Computed properties of HfTiS4 (C2/c)

This crystal was built from HfZrS4 (C2/c; itself made from HfS2 by substitution) by replacing Zr by Ti.

Method
We optimised the atoms and lattice with plane-wave r2SCAN+rVV10, keeping the symmetry. We then ran the hybrid HSE06 on the result. For comparison we relaxed it with rVV10.

Computing times, on virtual CPUs of a shared AMD EPYC server
Method | k-points | One run
r2SCAN+rVV10 | 5×5×5 | 88 s on 1 CPU
rVV10 | 5×5×5 | 56 s on 1 CPU
r2SCAN | 5×5×5 | 70 s on 1 CPU
HSE06 | 3×3×3 | 47 s on 2 CPUs
One run is the wall time to compute the 12-atom cell from scratch, at fixed geometry with those k-points, plus any analysis of its bands, orbitals and charges, which differs between methods.

The formation energy's elemental references include the S8 molecule.

Structure
data_HfTiS4
_symmetry_space_group_name_H-M 'C2/c'
_symmetry_Int_Tables_number 15
_cell_length_a 11.617
_cell_length_b 7.057
_cell_length_c 6.103
_cell_angle_alpha 90
_cell_angle_beta 90.01
_cell_angle_gamma 90
loop_
_atom_site_label
_atom_site_fract_x
_atom_site_fract_y
_atom_site_fract_z
S1 0.3764 0.1328 0.0903
S2 0.121 0.1161 0.4233
Ti1 0 0.1222 0.75
Hf1 0 0.3722 0.25

Hf has 6 S at 2.52 to 2.53 Å; Ti has 6 S at 2.43 to 2.45 Å.

Stability
At 0 K, r2SCAN+rVV10 finds no imaginary vibration at the zone centre.

Properties
Property | r2SCAN+rVV10 | HSE06 | rVV10
Band gap (eV) | 0.63 | 1.21 | 0.34
Formation energy (eV/atom) | −1.725 | n/a | −1.557
Volume per atom (Å³) | 20.85 | n/a | 21.17
Bulk modulus (GPa) | n/a | n/a | 41
Harmonic-mean hole mass (m_e) | 0.65 | n/a | 0.60
Shear modulus (GPa) | n/a | n/a | 26

In r2SCAN+rVV10 the gap is indirect; the valence edge is mainly S p; the conduction edge is mainly Ti d and Hf d.